Tetragonal ZrAg2In from first principles

The starting structure is a calculated one from the Alexandria database (agm003869959).

Method
Our DFT code relaxed the cell in r2SCAN, with our DFT code's soft PAW datasets, plane waves to 500 eV, Gaussian smearing of 0.1 eV. A copy was also relaxed with the hybrid HSE06 (our DFT code).

Computing times, on virtual CPUs of a shared AMD EPYC server
Method | k-points | One run
r2SCAN (our DFT code) | 11×11×5 | 45 s on 1 CPU
MS1 (VASP) | 11×11×5 | not given
SCAN (VASP) | 11×11×5 | not given
HSE06 (our DFT code) | 9×9×4 | 94 s on 2 CPUs
One run is the wall time to compute the 4-atom cell from scratch, at fixed geometry with those k-points, plus any analysis of its bands, orbitals and charges, which differs between methods.

The plasma energy is the unscreened one, from the bands' slopes on the Fermi surface, which was sampled on a fine grid of its own, and not on the k-mesh. It is not the plasmon's energy, which is shifted by transitions between bands. Among metals that have been measured, Drude fits to optical data mostly come within 10% of such values for simple and noble metals. They are up to about 40% lower for transition metals and their compounds, and lower still for strongly correlated ones. The mean over directions is a root mean square. The product ρλ of resistivity and mean free path follows from the Fermi surface alone, which was sampled on a fine grid of its own, and not on the k-mesh. It assumes one mean free path λ for all electrons, and gives neither ρ nor λ by itself. The smaller it is, the less resistivity a thin film's or wire's surfaces add. As a guide to real films it is rough: among metals that have been measured, fits to resistivity against thickness match it for some, and are larger for most, at times tenfold. The mean over directions is a harmonic one. HSE06 tends to make a metal's bands too wide and its moments too large, so a GGA is often nearer to measurement.

Structure
data_ZrAg2In
_symmetry_space_group_name_H-M 'P4mm'
_symmetry_Int_Tables_number 99
_cell_length_a 3.193
_cell_length_b 3.193
_cell_length_c 7.713
_cell_angle_alpha 90
_cell_angle_beta 90
_cell_angle_gamma 90
loop_
_atom_site_label
_atom_site_fract_x
_atom_site_fract_y
_atom_site_fract_z
Zr1 0 0 0.4841
Ag1 0 0 0.0006
Ag2 0.5 0.5 0.2286
In1 0.5 0.5 0.7566

Properties
Formation energy (eV/atom): r2SCAN gives −0.123, HSE06 gives −0.113
Volume per atom (Å³): r2SCAN gives 19.66, HSE06 gives 19.88
Drude plasma energy (mean over directions), in eV: r2SCAN gives 4.90
Resistivity times mean free path, ρλ (mean over directions), in 10⁻¹⁶ Ω m²: r2SCAN gives 12.5

It has no band gap in r2SCAN. It has none in HSE06 either.

Stability
At 0 K, PBEsol in our DFT code finds an imaginary vibration in a supercell of 128 atoms, which may only come from too few k-points, though PBEsol in the program VASP finds no imaginary vibration at the zone centre.